Relaxed structures: VSnO4

Films of VSnO4 with (100) faces were cut to different thicknesses. Each has the bulk's composition, and bare surfaces. Indices refer to the conventional cell of the ordered crystal (Cmmm). On the tetragonal axes of the simpler crystal in which V and Sn aren't told apart, (100) is of the type {110}. The in-plane lattice was held at the bulk's, and all atoms relaxed.

VSnO4 (Cmmm), spin-polarized, relaxed in PBEsol (VASP):
{"group": "Cmmm", "cell": {"a": 6.498, "b": 6.53, "c": 3.1}, "sites": [["O", "4g", 0.209, 0, 0], ["O", "4j", 0, 0.3162, 0.5], ["Sn", "2d", 0, 0, 0.5], ["V", "2b", 0, 0.5, 0]]}

The (100) surface of VSnO4 (Cmmm), 6.5 Å film, spin-polarized, relaxed in PBEsol (VASP):
12
Lattice="3.1002 0 0 0 6.5299 0 0 0 18.9649" pbc="T T F"
O 0 3.265 6.279
Sn 1.55 3.265 7.461
O 1.55 1.165 7.808
O 1.55 5.365 7.808
V 0 0 8.177
O 0 3.265 9.066
O 0 0 9.898
V 0 3.265 10.788
O 1.55 2.1 11.157
O 1.55 4.43 11.157
Sn 1.55 0 11.504
O 0 0 12.685

The (100) surface of VSnO4 (Cmmm), 9.7 Å film, spin-polarized, relaxed in PBEsol (VASP):
18
Lattice="3.1002 0 0 0 6.5299 0 0 0 22.2137" pbc="T T F"
O 0 3.265 6.478
O 1.55 1.136 7.712
Sn 1.55 3.265 7.679
O 1.55 5.394 7.712
V 0 0 7.97
O 0 3.265 9.235
O 0 0 9.753
Sn 1.55 0 11.107
O 1.55 2.03 11.107
V 0 3.265 11.107
O 1.55 4.499 11.107
O 0 0 12.46
O 0 3.265 12.979
V 0 0 14.243
O 1.55 1.136 14.501
Sn 1.55 3.265 14.534
O 1.55 5.394 14.501
O 0 3.265 15.736

The (100) surface of VSnO4 (Cmmm), 13.0 Å film, spin-polarized, relaxed in PBEsol (VASP):
24
Lattice="3.1002 0 0 0 6.5299 0 0 0 25.4626" pbc="T T F"
O 0 3.265 6.306
Sn 1.55 3.265 7.496
O 1.55 1.149 7.746
O 1.55 5.38 7.746
V 0 0 8.082
O 0 3.265 9.072
O 0 0 9.828
V 0 3.265 10.849
O 1.55 2.053 11.026
O 1.55 4.477 11.026
Sn 1.55 0 11.306
O 0 0 12.57
O 0 3.265 12.892
Sn 1.55 3.265 14.157
O 1.55 1.212 14.437
O 1.55 5.318 14.437
V 0 0 14.614
O 0 3.265 15.635
O 0 0 16.39
V 0 3.265 17.381
O 1.55 2.116 17.717
O 1.55 4.414 17.717
Sn 1.55 0 17.967
O 0 0 19.157
